Relaxed structures: Ba2CuGa7

In Ba2CuGa7, one Ga atom in 21 (site 1 of 5) was replaced by Al, Zn or Sn. All runs used one cell of 30 atoms, in which the atoms and the lattice relaxed.

Ba2CuGa7 (C222), relaxed in r2SCAN:
{"group": "C222", "cell": {"a": 6.349, "b": 6.362, "c": 10.782}, "sites": [["Ba", "4k", 0.25, 0.25, 0.2485], ["Cu", "2a", 0, 0, 0], ["Ga", "2b", 0, 0.5, 0], ["Ga", "2c", 0, 0.5, 0.5], ["Ga", "2d", 0, 0, 0.5], ["Ga", "4k", 0.25, 0.25, 0.6323], ["Ga", "4k", 0.25, 0.25, 0.88]]}

Ba2CuGa7 (C222), relaxed in PBEsol:
{"group": "C222", "cell": {"a": 6.287, "b": 6.299, "c": 10.657}, "sites": [["Ba", "4k", 0.25, 0.25, 0.2484], ["Cu", "2a", 0, 0, 0], ["Ga", "2b", 0, 0.5, 0], ["Ga", "2c", 0, 0.5, 0.5], ["Ga", "2d", 0, 0, 0.5], ["Ga", "4k", 0.25, 0.25, 0.6338], ["Ga", "4k", 0.25, 0.25, 0.8796]]}

Al substituting for Ga (site 1 of 5) in Ba2CuGa7 (C222), 1 in 21, relaxed in r2SCAN:
{"group": "C222", "cell": {"a": 6.343, "b": 19.06, "c": 10.818}, "sites": [["Al", "2b", 0, 0.5, 0], ["Ba", "4k", 0.25, 0.25, 0.7547], ["Ba", "8l", 0.2492, 0.0837, 0.2516], ["Cu", "2a", 0, 0, 0], ["Cu", "4g", 0, 0.3396, 0], ["Ga", "2c", 0, 0.5, 0.5], ["Ga", "2d", 0, 0, 0.5], ["Ga", "4g", 0, 0.1637, 0], ["Ga", "4h", 0, 0.168, 0.5], ["Ga", "4h", 0, 0.3321, 0.5], ["Ga", "4k", 0.25, 0.25, 0.1148], ["Ga", "4k", 0.25, 0.25, 0.3654], ["Ga", "8l", 0.2473, 0.0821, 0.8766], ["Ga", "8l", 0.2497, 0.0839, 0.6309]]}

Al substituting for Ga (site 1 of 5) in Ba2CuGa7 (C222), 1 in 21, relaxed in PBEsol:
{"group": "C222", "cell": {"a": 6.282, "b": 18.876, "c": 10.69}, "sites": [["Al", "2b", 0, 0.5, 0], ["Ba", "4k", 0.25, 0.25, 0.7551], ["Ba", "8l", 0.2495, 0.0837, 0.2515], ["Cu", "2a", 0, 0, 0], ["Cu", "4g", 0, 0.3392, 0], ["Ga", "2c", 0, 0.5, 0.5], ["Ga", "2d", 0, 0, 0.5], ["Ga", "4g", 0, 0.1635, 0], ["Ga", "4h", 0, 0.1682, 0.5], ["Ga", "4h", 0, 0.3318, 0.5], ["Ga", "4k", 0.25, 0.25, 0.1149], ["Ga", "4k", 0.25, 0.25, 0.3631], ["Ga", "8l", 0.2471, 0.0821, 0.8759], ["Ga", "8l", 0.2497, 0.084, 0.6321]]}

Al substituting for Ga (site 1 of 5) in Ba2CuGa7 (C222), 1 in 21, relaxed in HSE06:
{"group": "C222", "cell": {"a": 6.368, "b": 19.135, "c": 10.876}, "sites": [["Al", "2b", 0, 0.5, 0], ["Ba", "4k", 0.25, 0.25, 0.7534], ["Ba", "8l", 0.2493, 0.0836, 0.2518], ["Cu", "2a", 0, 0, 0], ["Cu", "4g", 0, 0.3385, 0], ["Ga", "2c", 0, 0.5, 0.5], ["Ga", "2d", 0, 0, 0.5], ["Ga", "4g", 0, 0.1642, 0], ["Ga", "4h", 0, 0.1678, 0.5], ["Ga", "4h", 0, 0.3323, 0.5], ["Ga", "4k", 0.25, 0.25, 0.117], ["Ga", "4k", 0.25, 0.25, 0.3644], ["Ga", "8l", 0.2477, 0.0823, 0.8757], ["Ga", "8l", 0.2497, 0.0839, 0.6323]]}

Zn substituting for Ga (site 1 of 5) in Ba2CuGa7 (C222), 1 in 21, relaxed in r2SCAN:
{"group": "C222", "cell": {"a": 6.357, "b": 19.079, "c": 10.773}, "sites": [["Ba", "4k", 0.25, 0.25, 0.7523], ["Ba", "8l", 0.25, 0.0833, 0.2481], ["Cu", "2a", 0, 0, 0], ["Cu", "4g", 0, 0.3347, 0], ["Ga", "2c", 0, 0.5, 0.5], ["Ga", "2d", 0, 0, 0.5], ["Ga", "4g", 0, 0.1663, 0], ["Ga", "4h", 0, 0.1668, 0.5], ["Ga", "4h", 0, 0.3334, 0.5], ["Ga", "4k", 0.25, 0.25, 0.118], ["Ga", "4k", 0.25, 0.25, 0.3671], ["Ga", "8l", 0.2486, 0.4171, 0.8827], ["Ga", "8l", 0.2494, 0.0834, 0.6333], ["Zn", "2b", 0, 0.5, 0]]}

Zn substituting for Ga (site 1 of 5) in Ba2CuGa7 (C222), 1 in 21, relaxed in PBEsol:
{"group": "C222", "cell": {"a": 6.294, "b": 18.898, "c": 10.644}, "sites": [["Ba", "4k", 0.25, 0.25, 0.7523], ["Ba", "8l", 0.2498, 0.0834, 0.2478], ["Cu", "2a", 0, 0, 0], ["Cu", "4g", 0, 0.3341, 0], ["Ga", "2c", 0, 0.5, 0.5], ["Ga", "2d", 0, 0, 0.5], ["Ga", "4g", 0, 0.1663, 0], ["Ga", "4h", 0, 0.1666, 0.5], ["Ga", "4h", 0, 0.3335, 0.5], ["Ga", "4k", 0.25, 0.25, 0.1187], ["Ga", "4k", 0.25, 0.25, 0.3656], ["Ga", "8l", 0.2476, 0.4173, 0.8825], ["Ga", "8l", 0.2495, 0.0834, 0.6352], ["Zn", "2b", 0, 0.5, 0]]}

Zn substituting for Ga (site 1 of 5) in Ba2CuGa7 (C222), 1 in 21, relaxed in HSE06:
{"group": "C222", "cell": {"a": 6.386, "b": 19.192, "c": 10.832}, "sites": [["Ba", "4k", 0.25, 0.25, 0.7515], ["Ba", "8l", 0.2499, 0.0833, 0.2489], ["Cu", "2a", 0, 0, 0], ["Cu", "4g", 0, 0.3343, 0], ["Ga", "2c", 0, 0.5, 0.5], ["Ga", "2d", 0, 0, 0.5], ["Ga", "4g", 0, 0.1665, 0], ["Ga", "4h", 0, 0.1669, 0.5], ["Ga", "4h", 0, 0.3334, 0.5], ["Ga", "4k", 0.25, 0.25, 0.1197], ["Ga", "4k", 0.25, 0.25, 0.3659], ["Ga", "8l", 0.2486, 0.4167, 0.8812], ["Ga", "8l", 0.2493, 0.0835, 0.6343], ["Zn", "2b", 0, 0.5, 0]]}

Sn substituting for Ga (site 1 of 5) in Ba2CuGa7 (C222), 1 in 21, relaxed in r2SCAN:
{"group": "C222", "cell": {"a": 6.369, "b": 19.163, "c": 10.85}, "sites": [["Ba", "4k", 0.25, 0.25, 0.7503], ["Ba", "8l", 0.2497, 0.4161, 0.2528], ["Cu", "2a", 0, 0, 0], ["Cu", "4g", 0, 0.333, 0], ["Ga", "2c", 0, 0.5, 0.5], ["Ga", "2d", 0, 0, 0.5], ["Ga", "4g", 0, 0.1684, 0], ["Ga", "4h", 0, 0.1677, 0.5], ["Ga", "4h", 0, 0.3322, 0.5], ["Ga", "4k", 0.25, 0.25, 0.1213], ["Ga", "4k", 0.25, 0.25, 0.3682], ["Ga", "8l", 0.2378, 0.0865, 0.873], ["Ga", "8l", 0.2497, 0.0837, 0.6289], ["Sn", "2b", 0, 0.5, 0]]}

Sn substituting for Ga (site 1 of 5) in Ba2CuGa7 (C222), 1 in 21, relaxed in PBEsol:
{"group": "C222", "cell": {"a": 6.31, "b": 18.969, "c": 10.72}, "sites": [["Ba", "4k", 0.25, 0.25, 0.7502], ["Ba", "8l", 0.2497, 0.4162, 0.2526], ["Cu", "2a", 0, 0, 0], ["Cu", "4g", 0, 0.3332, 0], ["Ga", "2c", 0, 0.5, 0.5], ["Ga", "2d", 0, 0, 0.5], ["Ga", "4g", 0, 0.1687, 0], ["Ga", "4h", 0, 0.1676, 0.5], ["Ga", "4h", 0, 0.3323, 0.5], ["Ga", "4k", 0.25, 0.25, 0.122], ["Ga", "4k", 0.25, 0.25, 0.3669], ["Ga", "8l", 0.2375, 0.0867, 0.8727], ["Ga", "8l", 0.2499, 0.0836, 0.6301], ["Sn", "2b", 0, 0.5, 0]]}

Sn substituting for Ga (site 1 of 5) in Ba2CuGa7 (C222), 1 in 21, relaxed in HSE06:
{"group": "C222", "cell": {"a": 6.387, "b": 19.233, "c": 10.918}, "sites": [["Ba", "4k", 0.25, 0.25, 0.7497], ["Ba", "8l", 0.2497, 0.4162, 0.2534], ["Cu", "2a", 0, 0, 0], ["Cu", "4g", 0, 0.3331, 0], ["Ga", "2c", 0, 0.5, 0.5], ["Ga", "2d", 0, 0, 0.5], ["Ga", "4g", 0, 0.1683, 0], ["Ga", "4h", 0, 0.1676, 0.5], ["Ga", "4h", 0, 0.3322, 0.5], ["Ga", "4k", 0.25, 0.25, 0.1229], ["Ga", "4k", 0.25, 0.25, 0.3669], ["Ga", "8l", 0.2383, 0.0864, 0.8718], ["Ga", "8l", 0.2499, 0.0836, 0.6302], ["Sn", "2b", 0, 0.5, 0]]}
